Relaxed structures: FeAs

Hydrostatic pressure was applied to FeAs. The atoms and the lattice relaxed at each pressure.

FeAs (Pnma), spin-polarized, relaxed in PBE (VASP):
{"group": "Pnma", "cell": {"a": 5.468, "b": 3.275, "c": 6.045}, "sites": [["As", "4c", 0.2006, 0.25, 0.4271], ["Fe", "4c", 0.0014, 0.25, 0.7985]]}

FeAs (Pnma), at 5 GPa, spin-polarized, relaxed in PBE (VASP):
{"group": "Pnma", "cell": {"a": 5.422, "b": 3.228, "c": 5.985}, "sites": [["As", "4c", 0.1991, 0.25, 0.9276], ["Fe", "4c", 0.002, 0.25, 0.2993]]}

FeAs (Pnma), at 10 GPa, spin-polarized, relaxed in PBE (VASP):
{"group": "Pnma", "cell": {"a": 5.384, "b": 3.189, "c": 5.935}, "sites": [["As", "4c", 0.198, 0.25, 0.4281], ["Fe", "4c", 0.0026, 0.25, 0.7999]]}

FeAs (Pnma), at 20 GPa, spin-polarized, relaxed in PBE (VASP):
{"group": "Pnma", "cell": {"a": 5.324, "b": 3.124, "c": 5.855}, "sites": [["As", "4c", 0.1965, 0.25, 0.9291], ["Fe", "4c", 0.0036, 0.25, 0.3009]]}
